Relaxed structures: ZrN

One point defect at a time was put into ZrN: N vacancy; Zr vacancy; H interstitial. The perfect cell has 32 atoms. Its lattice was held, and the atoms relaxed.

A neutral N vacancy in ZrN (Fm-3m), 32-atom cell, relaxed in PBE (Quantum ESPRESSO):
{"group": "Im-3m", "cell": {"a": 9.192}, "sites": [["N", "6b", 0, 0, 0.5], ["N", "24h", 0, 0.2507, 0.2507], ["Zr", "8c", 0.25, 0.25, 0.25], ["Zr", "12d", 0, 0.25, 0.5], ["Zr", "12e", 0, 0, 0.2548]]}

A neutral Zr vacancy in ZrN (Fm-3m), 32-atom cell, relaxed in PBE (Quantum ESPRESSO):
{"group": "Im-3m", "cell": {"a": 9.192}, "sites": [["N", "8c", 0.25, 0.25, 0.25], ["N", "12d", 0, 0.25, 0.5], ["N", "12e", 0, 0, 0.2571], ["Zr", "6b", 0, 0, 0.5], ["Zr", "24h", 0, 0.2459, 0.2459]]}

A neutral H interstitial in ZrN (Fm-3m), 32-atom cell, relaxed in PBE (Quantum ESPRESSO):
{"group": "I-43m", "cell": {"a": 9.192}, "sites": [["H", "2a", 0, 0, 0], ["N", "8c", 0.1335, 0.1335, 0.1335], ["N", "24g", 0.1242, 0.1242, 0.6269], ["Zr", "8c", 0.1232, 0.1232, 0.8768], ["Zr", "24g", 0.1239, 0.3742, 0.6258]]}
